Relaxed structures: TaW3

In TaW3, every Ta atom was replaced by Al, Co, Ni or Mo. Each began in the structure of TaW3, and the atoms and the lattice relaxed within its symmetry.

AlW3 (Fm-3m), relaxed in LDA (GPAW):
{"group": "Fm-3m", "cell": {"a": 6.216}, "sites": [["Al", "4a", 0, 0, 0], ["W", "4b", 0, 0, 0.5], ["W", "8c", 0.25, 0.25, 0.25]]}

CoW3 (Fm-3m), spin-polarized, relaxed in LDA (GPAW):
{"group": "Fm-3m", "cell": {"a": 6.093}, "sites": [["Co", "4a", 0, 0, 0], ["W", "4b", 0, 0, 0.5], ["W", "8c", 0.25, 0.25, 0.25]]}

NiW3 (Fm-3m), unstable to distortion according to a learned potential, relaxed in LDA (GPAW):
{"group": "Fm-3m", "cell": {"a": 6.101}, "sites": [["Ni", "4a", 0, 0, 0], ["W", "4b", 0, 0, 0.5], ["W", "8c", 0.25, 0.25, 0.25]]}

MoW3 (Fm-3m), relaxed in LDA (GPAW):
{"group": "Fm-3m", "cell": {"a": 6.251}, "sites": [["Mo", "4a", 0, 0, 0], ["W", "4b", 0, 0, 0.5], ["W", "8c", 0.25, 0.25, 0.25]]}

NiW3 (Fm-3m), held on the lattice of TaW3, spin-polarized, relaxed in LDA (GPAW):
{"group": "Fm-3m", "cell": {"a": 6.311}, "sites": [["Ni", "4a", 0, 0, 0], ["W", "4b", 0, 0, 0.5], ["W", "8c", 0.25, 0.25, 0.25]]}
